W3ZrGeSi4 (Cm)

This crystal was modelled from W3Ge2Si4 (C2/m; itself made from WSi2 by substitution) by replacing 50% of the Ge by Zr in an ordered pattern.

VASP relaxed the cell in r2SCAN, with PBE PAW potentials (Si, Ge_d, Zr_sv, W_sv), a 500 eV cutoff, Gaussian smearing of 0.1 eV. That geometry also served for PBE (GPAW). A copy was also relaxed with PBEsol (Quantum ESPRESSO) and the machine-learned potential MACE-MPA-0.

Computing times, on virtual CPUs of a shared server
Method | k-points | One run
r2SCAN (VASP) | 7×7×7 | not given
r2SCAN (GPAW) | 7×7×7 | 6.2 min on 8 CPUs
PBEsol (Quantum ESPRESSO) | 7×7×7 | not given
PBE (GPAW) | 7×7×7 | 6.6 min on 2 CPUs
SCAN (GPAW) | 7×7×7 | 6.9 min on 8 CPUs
MACE-MPA-0 | n/a | under 1 s on 1 CPU
One run is the wall time to compute the 9-atom cell from scratch, at fixed geometry with those k-points, plus any analysis of its bands, orbitals and charges, which differs between methods.

The density of states is a broadened average over interpolated bands, and can be 20% or more from the value at the Fermi level itself.

The crystal is monoclinic, Cm (No. 8), with a = 12.783 Å, b = 4.611 Å, c = 4.688 Å, β = 102.6°. Its sites are Si 2a (0.4411, 0, 0.699), 2a (0.5519, 0, 0.277), 2a (0.9038, 0, 0.970), 2a (0.1135, 0, 0.062); Zr 2a (0.7808, 0, 0.404); Ge 2a (0.2106, 0, 0.620); W 2a (0.3437, 0, 0.135), 2a (0.6525, 0, 0.830), 2a (0.0022, 0, 0.503).

At 0 K, MACE-MPA-0 finds a vibration that is very soft or unstable. Its r2SCAN energy of mixing from W3Ge2Si4 and W3Zr2Si4 in the C2/m structure is +7 meV/atom.

Property | Method and value
Formation energy (eV/atom) | r2SCAN gives −0.064, PBEsol gives −0.183, MACE-MPA-0 gives −0.119
Volume per atom (Å³) | r2SCAN gives 14.98, PBEsol gives 14.81, MACE-MPA-0 gives 14.98
Bulk modulus (GPa) | MACE-MPA-0 gives 186
Density of states within 0.4 eV of E_F (states/eV per atom) | r2SCAN gives 0.18, PBEsol gives 0.23, PBE gives 0.24

It has no band gap in r2SCAN.